Relaxed structures: Ga2PAs

Biaxial strain was applied to Ga2PAs in the (001) plane. Positive strain is tensile. The atoms and the rest of the lattice relaxed, so that the only stress is the imposed one.

Ga2PAs (P-4m2), +0.75% biaxial strain in the (001) plane, relaxed in PBEsol (Quantum ESPRESSO):
{"group": "P-4m2", "cell": {"a": 3.952, "c": 5.508}, "sites": [["As", "1c", 0.5, 0.5, 0.5], ["Ga", "2g", 0, 0.5, 0.2408], ["P", "1a", 0, 0, 0]]}

Ga2PAs (P-4m2), +0.75% biaxial strain in the (001) plane, relaxed in PBE+D3 (GPAW):
{"group": "P-4m2", "cell": {"a": 4.003, "c": 5.576}, "sites": [["As", "1c", 0.5, 0.5, 0.5], ["Ga", "2g", 0, 0.5, 0.2414], ["P", "1a", 0, 0, 0]]}

Ga2PAs (P-4m2), +0.75% biaxial strain in the (001) plane, relaxed in r2SCAN (GPAW):
{"group": "P-4m2", "cell": {"a": 3.974, "c": 5.539}, "sites": [["As", "1c", 0.5, 0.5, 0.5], ["Ga", "2g", 0, 0.5, 0.2421], ["P", "1a", 0, 0, 0]]}

Ga2PAs (P-4m2), +1.5% biaxial strain in the (001) plane, relaxed in PBEsol (Quantum ESPRESSO):
{"group": "P-4m2", "cell": {"a": 3.982, "c": 5.469}, "sites": [["As", "1c", 0.5, 0.5, 0.5], ["Ga", "2g", 0, 0.5, 0.2408], ["P", "1a", 0, 0, 0]]}

Ga2PAs (P-4m2), +1.5% biaxial strain in the (001) plane, relaxed in PBE+D3 (GPAW):
{"group": "P-4m2", "cell": {"a": 4.033, "c": 5.536}, "sites": [["As", "1c", 0.5, 0.5, 0.5], ["Ga", "2g", 0, 0.5, 0.2414], ["P", "1a", 0, 0, 0]]}

Ga2PAs (P-4m2), +1.5% biaxial strain in the (001) plane, relaxed in r2SCAN (GPAW):
{"group": "P-4m2", "cell": {"a": 4.003, "c": 5.501}, "sites": [["As", "1c", 0.5, 0.5, 0.5], ["Ga", "2g", 0, 0.5, 0.2421], ["P", "1a", 0, 0, 0]]}

Ga2PAs (P-4m2), +2.25% biaxial strain in the (001) plane, relaxed in PBEsol (Quantum ESPRESSO):
{"group": "P-4m2", "cell": {"a": 4.011, "c": 5.429}, "sites": [["As", "1c", 0.5, 0.5, 0.5], ["Ga", "2g", 0, 0.5, 0.2408], ["P", "1a", 0, 0, 0]]}

Ga2PAs (P-4m2), +2.25% biaxial strain in the (001) plane, relaxed in PBE+D3 (GPAW):
{"group": "P-4m2", "cell": {"a": 4.063, "c": 5.496}, "sites": [["As", "1c", 0.5, 0.5, 0.5], ["Ga", "2g", 0, 0.5, 0.2414], ["P", "1a", 0, 0, 0]]}

Ga2PAs (P-4m2), +2.25% biaxial strain in the (001) plane, relaxed in r2SCAN (GPAW):
{"group": "P-4m2", "cell": {"a": 4.033, "c": 5.463}, "sites": [["As", "1c", 0.5, 0.5, 0.5], ["Ga", "2g", 0, 0.5, 0.2421], ["P", "1a", 0, 0, 0]]}

Ga2PAs (P-4m2), +2.25% biaxial strain in the (001) plane, other dimensions held, relaxed in PBEsol (Quantum ESPRESSO):
{"group": "P-4m2", "cell": {"a": 4.011, "c": 5.546}, "sites": [["As", "1c", 0.5, 0.5, 0.5], ["Ga", "2g", 0, 0.5, 0.241], ["P", "1a", 0, 0, 0]]}

Ga2PAs (P-4m2), +2.25% biaxial strain in the (001) plane, other dimensions held, relaxed in PBE+D3 (GPAW):
{"group": "P-4m2", "cell": {"a": 4.063, "c": 5.615}, "sites": [["As", "1c", 0.5, 0.5, 0.5], ["Ga", "2g", 0, 0.5, 0.2415], ["P", "1a", 0, 0, 0]]}

Ga2PAs (P-4m2), +2.25% biaxial strain in the (001) plane, other dimensions held, relaxed in r2SCAN (GPAW):
{"group": "P-4m2", "cell": {"a": 4.033, "c": 5.576}, "sites": [["As", "1c", 0.5, 0.5, 0.5], ["Ga", "2g", 0, 0.5, 0.2422], ["P", "1a", 0, 0, 0]]}
